Computed properties of Co3NiCu4 (P3m1)

The starting structure is that of Cu (P6_3/mmc), with 1/8 of the Cu replaced by Ni and 3/8 of the Cu replaced by Co in one ordered arrangement.

Method
r2SCAN: meta-GGA DFT (VASP), gave the structure
PBEsol: plane-wave DFT (VASP), relaxed for itself
PET-OMat-S: machine-learned potential, relaxed for itself

Computing times, on virtual CPUs of a shared Intel Xeon server
Method | k-points | One run
r2SCAN (VASP) | 17×17×2 | not given
PBEsol (VASP) | 17×17×2 | not given
rMS-RPBEl (VASP) | 17×17×2 | not given
PET-OMat-S | n/a | under 1 s on 1 CPU
PBEsol+DMFT (w2dynamics) | 18×18×2 | 16 min on 16 CPUs
One run is the wall time to compute the 8-atom cell from scratch, at fixed geometry with those k-points, plus any analysis of its bands, orbitals and charges, which differs between methods. DMFT's k-points and times are for primitive cells, which can have fewer atoms, and one run covers its bands and all the iterations of its loop.

r2SCAN tends to overstate a metal's moments. The density of states is a broadened average over interpolated bands, and can be 20% or more from the value at the Fermi level itself. The spins were started parallel, and another order may lie lower.

Structure
The crystal is trigonal (P3m1). Its primitive cell in POSCAR format:
Co3NiCu4
1.0
2.483 0 0
-1.2415 2.1504 0
0 0 16.7473
Co Ni Cu
3 1 4
Direct
0 0 0.0039
0.6667 0.3333 0.373
0 0 0.7511
0.3333 0.6667 0.1232
0 0 0.2474
0 0 0.4991
0.3333 0.6667 0.6251
0.6667 0.3333 0.8772

Properties
Property | r2SCAN | PBEsol | PET-OMat-S
Formation energy (eV/atom) | 0.086 | 0.102 | 0.097
Bulk modulus (GPa) | n/a | n/a | 167
Density of states within 0.4 eV of E_F (states/eV per atom) | 0.69 | 0.95 | n/a

Stability
At 0 K, PET-OMat-S finds no imaginary vibration at the zone centre. In r2SCAN it is unstable against its elements.